Relaxed structures: Sc6TaO12

In Sc6TaO12, a fraction x of the Sc atoms was replaced by Lu. Every composition used one cell of 19 atoms with 6 of these sites, and the atoms and the lattice relaxed.

Sc6TaO12 (R-3), relaxed in TM (VASP):
{"group": "R-3", "cell": {"a": 9.311, "c": 8.768}, "sites": [["O", "18f", 0.027, 0.8122, 0.3942], ["O", "18f", 0.0292, 0.8346, 0.8804], ["Sc", "18f", 0.0371, 0.7835, 0.6423], ["Ta", "3a", 0, 0, 0]]}

Sc6TaO12 (R-3), relaxed in HSE03 (our DFT code):
{"group": "R-3", "cell": {"a": 9.289, "c": 8.722}, "sites": [["O", "18f", 0.0231, 0.8319, 0.8797], ["O", "18f", 0.0247, 0.8101, 0.3939], ["Sc", "18f", 0.0331, 0.7835, 0.6413], ["Ta", "3a", 0, 0, 0]]}

Sc6TaO12 (R-3), relaxed in HSE06 (our DFT code):
{"group": "R-3", "cell": {"a": 9.287, "c": 8.719}, "sites": [["O", "18f", 0.023, 0.8319, 0.8796], ["O", "18f", 0.0245, 0.81, 0.3938], ["Sc", "18f", 0.0328, 0.7834, 0.6411], ["Ta", "3a", 0, 0, 0]]}

Lu2Sc4TaO12 (P1), relaxed in PBEsol (our DFT code):
19
Lattice="4.7282 2.6953 2.9878 -4.6686 2.6808 2.906 0.0172 -5.3524 2.9249" pbc="T T T"
Ta -0.01 -0.004 0.039
Sc -0.794 -2.091 3.109
Sc 2.24 0.346 3.164
Sc -1.271 1.725 3.155
O 1.141 -1.444 3.49
O -1.829 -0.229 3.454
O 0.786 1.734 3.474
O -2.945 2.921 3.916
O -0.999 -4.033 4.025
O 4.124 1.102 4.016
O -4.096 -1.07 4.847
O 1.023 4.109 4.762
O 3.02 -2.888 4.938
O -0.658 -1.768 5.284
O 2.014 0.214 5.324
O -1.147 1.551 5.308
Sc 1.396 -1.7 5.661
Lu -2.183 -0.358 5.708
Lu 0.878 2.1 5.695

Lu2Sc4TaO12 (P1), relaxed in HSE06 (our DFT code):
19
Lattice="4.7666 2.711 3.0584 -4.6528 2.706 2.8812 0.0522 -5.3832 2.9385" pbc="T T T"
Ta -0.008 0.005 0.033
Sc -0.79 -2.102 3.068
Sc 2.287 0.394 3.208
Sc -1.223 1.707 3.164
O 1.169 -1.462 3.545
O -1.798 -0.222 3.453
O 0.811 1.741 3.527
O -2.908 2.942 3.869
O -0.975 -4.056 4.028
O 4.18 1.13 4.091
O 1.031 4.144 4.801
O -4.064 -1.063 4.851
O 3.086 -2.928 5.023
O -0.545 -1.753 5.272
O 2.081 0.205 5.368
O -1.144 1.586 5.353
Lu -2.12 -0.377 5.726
Sc 1.498 -1.705 5.759
Lu 0.928 2.119 5.764

Lu3Sc3TaO12 (R3), relaxed in PBEsol (our DFT code):
{"group": "R3", "cell": {"a": 9.388, "c": 8.879}, "sites": [["Lu", "9b", 0.1189, 0.4079, 0.0205], ["O", "9b", 0.0332, 0.8363, 0.8819], ["O", "9b", 0.0332, 0.8071, 0.4005], ["O", "9b", 0.1518, 0.456, 0.2733], ["O", "9b", 0.1749, 0.4734, 0.7813], ["Sc", "9b", 0.0405, 0.7856, 0.6447], ["Ta", "3a", 0, 0, 0.9929]]}

Lu3Sc3TaO12 (R3), relaxed in HSE03 (our DFT code):
{"group": "R3", "cell": {"a": 9.453, "c": 8.93}, "sites": [["Lu", "9b", 0.1195, 0.4082, 0.0193], ["O", "9b", 0.0321, 0.8371, 0.8822], ["O", "9b", 0.0332, 0.8057, 0.4012], ["O", "9b", 0.1521, 0.457, 0.2734], ["O", "9b", 0.1753, 0.4752, 0.7804], ["Sc", "9b", 0.0392, 0.7866, 0.6457], ["Ta", "3a", 0, 0, 0.993]]}

Lu3Sc3TaO12 (R3), relaxed in HSE06 (our DFT code):
{"group": "R3", "cell": {"a": 9.447, "c": 8.927}, "sites": [["Lu", "9b", 0.1197, 0.4077, 0.019], ["O", "9b", 0.0324, 0.8372, 0.8823], ["O", "9b", 0.0335, 0.8059, 0.4014], ["O", "9b", 0.1522, 0.4567, 0.2734], ["O", "9b", 0.1755, 0.4748, 0.7801], ["Sc", "9b", 0.0398, 0.7866, 0.6461], ["Ta", "3a", 0, 0, 0.9929]]}

Lu5ScTaO12 (P1), relaxed in PBEsol (our DFT code):
19
Lattice="4.7911 2.738 3.0371 -4.7608 2.745 2.9823 0.0212 -5.4564 2.9852" pbc="T T T"
Lu -0.789 -2.146 3.161
Lu 2.273 0.393 3.192
Lu -1.393 1.754 3.191
O 1.216 -1.524 3.617
O -1.933 -0.276 3.575
O 0.777 1.86 3.587
O 4.235 1.123 4.04
O -3.056 3.039 3.99
O -0.996 -4.172 4.07
O -4.182 -1.098 4.949
O 1.099 4.207 4.907
O 3.078 -2.971 5.033
O -0.658 -1.756 5.424
O 1.964 0.221 5.445
O -1.177 1.538 5.429
Sc 1.404 -1.727 5.791
Lu -2.236 -0.369 5.843
Lu 0.844 2.144 5.82
Ta 0.045 0.024 8.982

Lu5ScTaO12 (P1), relaxed in HSE06 (our DFT code):
19
Lattice="4.8261 2.7674 3.1083 -4.7499 2.7863 2.9695 0.0541 -5.5116 3.0004" pbc="T T T"
Lu -0.782 -2.161 3.144
Lu 2.3 0.429 3.242
Lu -1.358 1.766 3.203
O 1.265 -1.549 3.648
O -1.912 -0.264 3.585
O 0.798 1.893 3.658
O -3.033 3.087 3.972
O -0.96 -4.219 4.079
O 4.28 1.154 4.107
O -4.152 -1.11 4.958
O 1.112 4.271 4.959
O 3.142 -3.001 5.114
O -0.565 -1.751 5.419
O 2.014 0.209 5.504
O -1.165 1.571 5.483
Sc 1.476 -1.724 5.881
Lu -2.179 -0.391 5.868
Lu 0.902 2.168 5.903
Ta 0.121 0.044 9.055

Lu6TaO12 (R-3), relaxed in r2SCAN (our DFT code):
{"group": "R-3", "cell": {"a": 9.599, "c": 9.093}, "sites": [["Lu", "18f", 0.0455, 0.7871, 0.6476], ["O", "18f", 0.0333, 0.8128, 0.3983], ["O", "18f", 0.0368, 0.8435, 0.8863], ["Ta", "3a", 0, 0, 0]]}

Lu6TaO12 (R-3), relaxed in PBEsol (our DFT code):
{"group": "R-3", "cell": {"a": 9.56, "c": 9.063}, "sites": [["Lu", "18f", 0.0456, 0.7866, 0.647], ["O", "18f", 0.0337, 0.8132, 0.3985], ["O", "18f", 0.0374, 0.8433, 0.886], ["Ta", "3a", 0, 0, 0]]}

Lu6TaO12 (R-3), relaxed in HSE03 (our DFT code):
{"group": "R-3", "cell": {"a": 9.636, "c": 9.134}, "sites": [["Lu", "18f", 0.0461, 0.7875, 0.6482], ["O", "18f", 0.034, 0.8128, 0.3991], ["O", "18f", 0.0368, 0.8444, 0.887], ["Ta", "3a", 0, 0, 0]]}

Lu6TaO12 (R-3), relaxed in HSE06 (our DFT code):
{"group": "R-3", "cell": {"a": 9.633, "c": 9.132}, "sites": [["Lu", "18f", 0.0463, 0.7875, 0.6482], ["O", "18f", 0.034, 0.8128, 0.3991], ["O", "18f", 0.037, 0.8445, 0.887], ["Ta", "3a", 0, 0, 0]]}
